Crystal record: Sr4SO3 (P-43m)

This crystal was modelled from BaO (F-43m) by replacing 25% of the O by S in an ordered pattern, then replacing Ba by Sr.

VASP relaxed the cell in r2SCAN, with PBE PAW potentials (O, S, Sr_sv), a 520 eV cutoff, Gaussian smearing of 0.1 eV. That geometry also served for the hybrid HSE06 (VASP). A copy was also relaxed with PBEsol (VASP) and the machine-learned potential MACE-MPA-0.

Computing times, on virtual CPUs of a shared AMD EPYC server
Method | k-points | One run
r2SCAN (VASP) | 6×6×6 | not given
r2SCAN (GPAW) | 6×6×6 | 12 min on 8 CPUs
PBEsol (VASP) | 6×6×6 | not given
MS-B86bl (VASP) | 6×6×6 | not given
HSE06 (VASP) | 6×6×6 | not given
B1WC (VASP) | 3×3×3 | not given
MACE-MPA-0 | n/a | under 1 s on 1 CPU
One run is the wall time to compute the 8-atom cell from scratch, at fixed geometry with those k-points, plus any analysis of its bands, orbitals and charges, which differs between methods. HSE06 (VASP) takes its exact exchange from every second k-point along each axis. Semilocal runs correct the energies, forces and stresses of B1WC (VASP) for a coarse k-mesh, and a single run's time leaves them out.

The formation energy's elemental references include the S8 molecule.

data_Sr4SO3
_symmetry_space_group_name_H-M 'P-43m'
_symmetry_Int_Tables_number 215
_cell_length_a 5.842
_cell_length_b 5.842
_cell_length_c 5.842
_cell_angle_alpha 90
_cell_angle_beta 90
_cell_angle_gamma 90
loop_
_atom_site_label
_atom_site_fract_x
_atom_site_fract_y
_atom_site_fract_z
S1 0.5 0.5 0.5
O1 0 0 0.5
Sr1 0.2273 0.2273 0.7727

Sr has 3 O at 2.46 and 1 S at 2.76 Å.

Band gap (eV): r2SCAN gives 2.79, HSE06 gives 3.71, PBEsol gives 2.35
Formation energy (eV/atom): r2SCAN gives −2.568, PBEsol gives −2.390, MACE-MPA-0 gives −2.448
Volume per atom (Å³): r2SCAN gives 24.93, PBEsol gives 24.29, MACE-MPA-0 gives 25.42
Bulk modulus (GPa): PBEsol gives 55, MACE-MPA-0 gives 46
Harmonic-mean electron mass (m_e): r2SCAN gives 0.429
Shear modulus (GPa): PBEsol gives 8, MACE-MPA-0 gives 5
Debye temperature from elasticity (K): PBEsol gives 176, MACE-MPA-0 gives 139
Highest TO phonon at Γ (cm⁻¹): PBEsol gives 370, MACE-MPA-0 gives 356

In r2SCAN the gap is direct; the valence edge is mainly O p.

At 0 K, PBEsol finds no imaginary vibration at the zone centre.